Relaxed structures: Ti4IrCo

In Ti4IrCo, a fraction x of the Ir atoms was replaced by Ni. Every composition used one cell of 12 atoms with 2 of these sites, and the atoms and the lattice relaxed.

Ti4NiCo (P4/mmm), spin-polarized, relaxed in PBEsol (VASP):
{"group": "P4/mmm", "cell": {"a": 2.957, "c": 9.529}, "sites": [["Co", "1a", 0, 0, 0], ["Ni", "1d", 0.5, 0.5, 0.5], ["Ti", "2g", 0, 0, 0.3413], ["Ti", "2h", 0.5, 0.5, 0.1541]]}
